Relaxed structures: Cu2In5

In Cu2In5, every Cu atom was replaced by Ni, Ag or Au. Each began in the structure of Cu2In5, and the atoms and the lattice relaxed within its symmetry.

Cu2In5 (C2/m), unstable to distortion according to a learned potential, relaxed in HSE06:
{"group": "C2/m", "cell": {"a": 5.726, "b": 3.305, "c": 16.431, "beta": 99.01}, "sites": [["Cu", "4i", 0.2191, 0.5, 0.1242], ["In", "2a", 0, 0, 0], ["In", "4i", 0.0596, 0.5, 0.7529], ["In", "4i", 0.1592, 0, 0.4141]]}

Ni2In5 (C2/m), unstable to distortion according to a learned potential, relaxed in HSE06:
{"group": "C2/m", "cell": {"a": 5.747, "b": 3.2, "c": 15.921, "beta": 99.96}, "sites": [["In", "2a", 0, 0, 0], ["In", "4i", 0.0436, 0.5, 0.7667], ["In", "4i", 0.0801, 0, 0.4108], ["Ni", "4i", 0.2282, 0.5, 0.1183]]}

Ag2In5 (C2/m), relaxed in PBEsol:
{"group": "C2/m", "cell": {"a": 5.543, "b": 3.31, "c": 17.258, "beta": 97.34}, "sites": [["Ag", "4i", 0.2175, 0.5, 0.13], ["In", "2a", 0, 0, 0], ["In", "4i", 0.0676, 0.5, 0.7386], ["In", "4i", 0.1484, 0, 0.4195]]}

Ag2In5 (C2/m), relaxed in HSE06:
{"group": "C2/m", "cell": {"a": 5.599, "b": 3.337, "c": 17.682, "beta": 96.56}, "sites": [["Ag", "4i", 0.2178, 0.5, 0.1316], ["In", "2a", 0, 0, 0], ["In", "4i", 0.0691, 0.5, 0.7354], ["In", "4i", 0.1474, 0, 0.4196]]}

Au2In5 (C2/m), unstable to distortion according to a learned potential, relaxed in PBEsol:
{"group": "C2/m", "cell": {"a": 6.184, "b": 3.558, "c": 14.938, "beta": 97.59}, "sites": [["Au", "4i", 0.2072, 0.5, 0.1311], ["In", "2a", 0, 0, 0], ["In", "4i", 0.0858, 0.5, 0.74], ["In", "4i", 0.1406, 0, 0.4208]]}

Au2In5 (C2/m), unstable to distortion according to a learned potential, relaxed in HSE06:
{"group": "C2/m", "cell": {"a": 6.352, "b": 3.463, "c": 15.304, "beta": 95.6}, "sites": [["Au", "4i", 0.1977, 0.5, 0.1313], ["In", "2a", 0, 0, 0], ["In", "4i", 0.0989, 0.5, 0.7398], ["In", "4i", 0.1361, 0, 0.4215]]}

Ag2In5 (C2/m), held on the lattice of Cu2In5, relaxed in PBEsol:
{"group": "C2/m", "cell": {"a": 5.587, "b": 3.338, "c": 15.977, "beta": 99.38}, "sites": [["Ag", "4i", 0.2183, 0.5, 0.134], ["In", "2a", 0, 0, 0], ["In", "4i", 0.0623, 0.5, 0.7326], ["In", "4i", 0.1461, 0, 0.4227]]}

Ag2In5 (C2/m), held on the lattice of Cu2In5, relaxed in HSE06:
{"group": "C2/m", "cell": {"a": 5.73, "b": 3.306, "c": 16.428, "beta": 99.07}, "sites": [["Ag", "4i", 0.2162, 0.5, 0.1348], ["In", "2a", 0, 0, 0], ["In", "4i", 0.0639, 0.5, 0.7309], ["In", "4i", 0.1495, 0, 0.4228]]}
